Relaxed structures: ZrTiN

Films of ZrTiN with (100) faces were cut to different thicknesses. Each has the bulk's composition, and bare surfaces. Indices refer to the conventional cell of the ordered crystal (Pmn21). The in-plane lattice was held at the bulk's, and all atoms relaxed.

ZrTiN (Pmn21), relaxed in r2SCAN (VASP):
{"group": "Pmn2_1", "cell": {"a": 3.17, "b": 5.198, "c": 5.185}, "sites": [["N", "2a", 0, 0.7227, 0.9949], ["Ti", "2a", 0, 0.4504, 0.2967], ["Zr", "2a", 0, 0.0484, 0.7084]]}

The (100) surface of ZrTiN (Pmn21), 4.7 Å film, relaxed in r2SCAN (VASP):
9
Lattice="5.1979 0 0 0 5.1846 0 0 0 16.1449" pbc="T T F"
N 3.732 5.118 6.524
Zr 0.148 3.819 6.552
Ti 2.469 1.371 6.729
Zr 4.964 1.131 8.072
N 1.407 2.661 8.072
Ti 2.89 4.107 8.072
Ti 2.469 1.371 9.416
Zr 0.148 3.819 9.593
N 3.732 5.118 9.62

The (100) surface of ZrTiN (Pmn21), 4.7 Å film, relaxed in PBEsol (VASP):
9
Lattice="5.1509 0 0 0 5.1483 0 0 0 16.1449" pbc="T T F"
N 3.715 5.098 6.539
Zr 0.146 3.766 6.565
Ti 2.444 1.377 6.738
Zr 4.925 1.107 8.072
N 1.385 2.633 8.072
Ti 2.84 4.093 8.072
Ti 2.444 1.377 9.407
Zr 0.146 3.766 9.58
N 3.715 5.098 9.606

The (100) surface of ZrTiN (Pmn21), 6.3 Å film, relaxed in r2SCAN (VASP):
12
Lattice="5.1979 0 0 0 5.1846 0 0 0 17.7173" pbc="T T F"
Zr 0.109 3.851 6.501
N 3.63 5.041 6.584
Ti 2.448 1.355 6.696
N 1.393 2.662 7.897
Zr 4.932 1.148 8.052
Ti 2.882 4.089 8.207
Ti 2.315 1.496 9.51
Zr 0.266 3.74 9.666
N 3.805 0.07 9.82
Ti 2.75 3.947 11.021
N 1.568 2.449 11.133
Zr 5.089 1.259 11.216

The (100) surface of ZrTiN (Pmn21), 6.3 Å film, relaxed in PBEsol (VASP):
12
Lattice="5.1509 0 0 0 5.1483 0 0 0 17.7173" pbc="T T F"
Zr 0.127 3.805 6.521
N 3.63 5.022 6.591
Ti 2.431 1.351 6.715
N 1.381 2.635 7.929
Zr 4.896 1.127 8.062
Ti 2.845 4.079 8.204
Ti 2.306 1.505 9.514
Zr 0.255 3.701 9.656
N 3.77 0.061 9.789
Ti 2.72 3.925 11.002
N 1.521 2.448 11.127
Zr 5.024 1.231 11.196

The (100) surface of ZrTiN (Pmn21), 7.9 Å film, relaxed in r2SCAN (VASP):
15
Lattice="5.1979 0 0 0 5.1846 0 0 0 19.2897" pbc="T T F"
Zr 0.153 3.832 6.475
N 3.652 5.03 6.57
Ti 2.45 1.36 6.718
N 1.428 2.652 7.927
Zr 4.945 1.153 8.018
Ti 2.911 4.084 8.172
N 3.829 0.026 9.645
Ti 2.34 1.494 9.645
Zr 0.306 3.735 9.645
Ti 2.911 4.084 11.118
Zr 4.945 1.153 11.272
N 1.428 2.652 11.363
Ti 2.45 1.36 12.572
N 3.652 5.03 12.72
Zr 0.153 3.832 12.814

The (100) surface of ZrTiN (Pmn21), 7.9 Å film, relaxed in PBEsol (VASP):
15
Lattice="5.1509 0 0 0 5.1483 0 0 0 19.2897" pbc="T T F"
Zr 0.164 3.786 6.512
N 3.648 5.015 6.588
Ti 2.426 1.356 6.743
Zr 4.903 1.133 8.03
N 1.409 2.623 7.973
Ti 2.865 4.069 8.169
N 3.782 0.028 9.645
Ti 2.318 1.494 9.645
Zr 0.282 3.7 9.645
Ti 2.865 4.069 11.12
Zr 4.903 1.133 11.259
N 1.409 2.623 11.317
Ti 2.426 1.356 12.547
N 3.648 5.015 12.702
Zr 0.164 3.786 12.777
